Relaxed structures: CsPbBr3

Films of CsPbBr3 with (100) faces were cut to different thicknesses. Each has the bulk's composition, and bare surfaces. The in-plane lattice was held at the bulk's, and all atoms relaxed.

The (100) surface of CsPbBr3 (I4/mcm), 4.1 Å film, relaxed in PBEsol (VASP):
10
Lattice="11.9111 0 0 0 8.1148 0 0 0 15.9974" pbc="T T F"
Br 0 1.515 6.696
Br 5.956 6.599 6.696
Cs 2.978 0 7.999
Cs 8.933 0 7.999
Pb 0 4.057 7.999
Br 2.978 4.057 7.999
Pb 5.956 4.057 7.999
Br 8.933 4.057 7.999
Br 5.956 1.515 9.302
Br 0 6.599 9.302

The (100) surface of CsPbBr3 (I4/mcm), 8.1 Å film, relaxed in PBEsol (VASP):
20
Lattice="11.9111 0 0 0 8.1148 0 0 0 20.0547" pbc="T T F"
Br 0 1.253 6.585
Br 5.956 6.862 6.585
Pb 0 3.685 7.903
Pb 5.956 4.43 7.903
Br 2.978 4.057 8.092
Br 8.933 4.057 8.092
Cs 2.978 0 8.308
Cs 8.933 0 8.308
Br 5.956 1.698 9.699
Br 0 6.417 9.699
Br 0 2.36 10.355
Br 5.956 5.755 10.355
Cs 2.978 4.057 11.746
Cs 8.933 4.057 11.746
Br 2.978 0 11.962
Br 8.933 0 11.962
Pb 5.956 0.372 12.152
Pb 0 7.742 12.152
Br 5.956 2.805 13.47
Br 0 5.31 13.47

The (100) surface of CsPbBr3 (I4/mcm), 12.2 Å film, relaxed in PBEsol (VASP):
30
Lattice="11.9111 0 0 0 8.1148 0 0 0 24.112" pbc="T T F"
Br 0 1.305 6.683
Br 5.956 6.81 6.683
Pb 0 3.796 7.942
Pb 5.956 4.319 7.942
Br 2.978 4.057 8.241
Br 8.933 4.057 8.241
Cs 2.978 0 8.301
Cs 8.933 0 8.301
Br 5.956 1.684 9.646
Br 0 6.43 9.646
Br 0 2.555 10.488
Br 5.956 5.56 10.488
Pb 0 0 12.056
Br 2.978 0 12.056
Pb 5.956 0 12.056
Br 8.933 0 12.056
Cs 2.978 4.057 12.056
Cs 8.933 4.057 12.056
Br 5.956 2.555 13.624
Br 0 5.56 13.624
Br 0 1.684 14.466
Br 5.956 6.43 14.466
Cs 2.978 0 15.811
Cs 8.933 0 15.811
Br 2.978 4.057 15.871
Br 8.933 4.057 15.871
Pb 5.956 3.796 16.17
Pb 0 4.319 16.17
Br 5.956 1.305 17.429
Br 0 6.81 17.429

The (100) surface of CsPbBr3 (I4/mcm), 16.2 Å film, relaxed in PBEsol (VASP):
40
Lattice="11.9111 0 0 0 8.1148 0 0 0 28.1694" pbc="T T F"
Br 0 1.282 6.646
Br 5.956 6.833 6.646
Pb 0 3.765 7.908
Pb 5.956 4.35 7.908
Br 2.978 4.057 8.196
Br 8.933 4.057 8.196
Cs 2.978 0 8.301
Cs 8.933 0 8.301
Br 5.956 1.686 9.612
Br 0 6.428 9.612
Br 0 2.513 10.432
Br 5.956 5.602 10.432
Pb 5.956 0.11 12.031
Cs 2.978 4.057 11.96
Cs 8.933 4.057 11.96
Pb 0 8.005 12.031
Br 2.978 0 12.08
Br 8.933 0 12.08
Br 5.956 2.577 13.554
Br 0 5.538 13.554
Br 0 1.481 14.616
Br 5.956 6.634 14.616
Pb 0 3.947 16.138
Br 2.978 4.057 16.09
Br 8.933 4.057 16.09
Pb 5.956 4.168 16.138
Cs 2.978 0 16.21
Cs 8.933 0 16.21
Br 5.956 1.545 17.737
Br 0 6.57 17.737
Br 0 2.371 18.557
Br 5.956 5.744 18.557
Cs 2.978 4.057 19.868
Cs 8.933 4.057 19.868
Br 2.978 0 19.973
Br 8.933 0 19.973
Pb 5.956 0.293 20.262
Pb 0 7.822 20.262
Br 5.956 2.775 21.524
Br 0 5.34 21.524
